Relaxed structures: LiAlZr2O6

In LiAlZr2O6, every Li atom was replaced by Na, K or Ag. Each began in the structure of LiAlZr2O6, and the atoms and the lattice relaxed within its symmetry.

NaAlZr2O6 (Pmm2), unstable to distortion according to a learned potential, relaxed in PBEsol (VASP):
{"group": "Pmm2", "cell": {"a": 3.606, "b": 9.126, "c": 4.045}, "sites": [["Al", "1a", 0, 0, 0.3702], ["Na", "1b", 0, 0.5, 0.0474], ["O", "1c", 0.5, 0, 0.3], ["O", "1d", 0.5, 0.5, 0.5497], ["O", "2g", 0, 0.1734, 0.5776], ["O", "2h", 0.5, 0.305, 0.0503], ["Zr", "2h", 0.5, 0.2772, 0.5483]]}

KAlZr2O6 (Pmmm), relaxed in PBEsol (VASP):
{"group": "Pmmm", "cell": {"a": 3.939, "b": 4.093, "c": 8.84}, "sites": [["Al", "1a", 0, 0, 0], ["K", "1g", 0, 0.5, 0.5], ["O", "1b", 0.5, 0, 0], ["O", "1d", 0.5, 0, 0.5], ["O", "2q", 0, 0, 0.1973], ["O", "2t", 0.5, 0.5, 0.2766], ["Zr", "2s", 0.5, 0, 0.2694]]}

AgAlZr2O6 (Pmm2), unstable to distortion according to a learned potential, relaxed in r2SCAN (VASP):
{"group": "Pmm2", "cell": {"a": 3.589, "b": 9.177, "c": 4.076}, "sites": [["Ag", "1b", 0, 0.5, 0.0507], ["Al", "1a", 0, 0, 0.3692], ["O", "1c", 0.5, 0, 0.2914], ["O", "1d", 0.5, 0.5, 0.5511], ["O", "2g", 0, 0.1716, 0.5762], ["O", "2h", 0.5, 0.3049, 0.0519], ["Zr", "2h", 0.5, 0.2792, 0.5504]]}

AgAlZr2O6 (Pmm2), unstable to distortion according to a learned potential, relaxed in PBEsol (VASP):
{"group": "Pmm2", "cell": {"a": 3.561, "b": 9.155, "c": 4.065}, "sites": [["Ag", "1b", 0, 0.5, 0.0522], ["Al", "1a", 0, 0, 0.3615], ["O", "1c", 0.5, 0, 0.2784], ["O", "1d", 0.5, 0.5, 0.554], ["O", "2g", 0, 0.1708, 0.5797], ["O", "2h", 0.5, 0.3069, 0.0545], ["Zr", "2h", 0.5, 0.28, 0.5525]]}
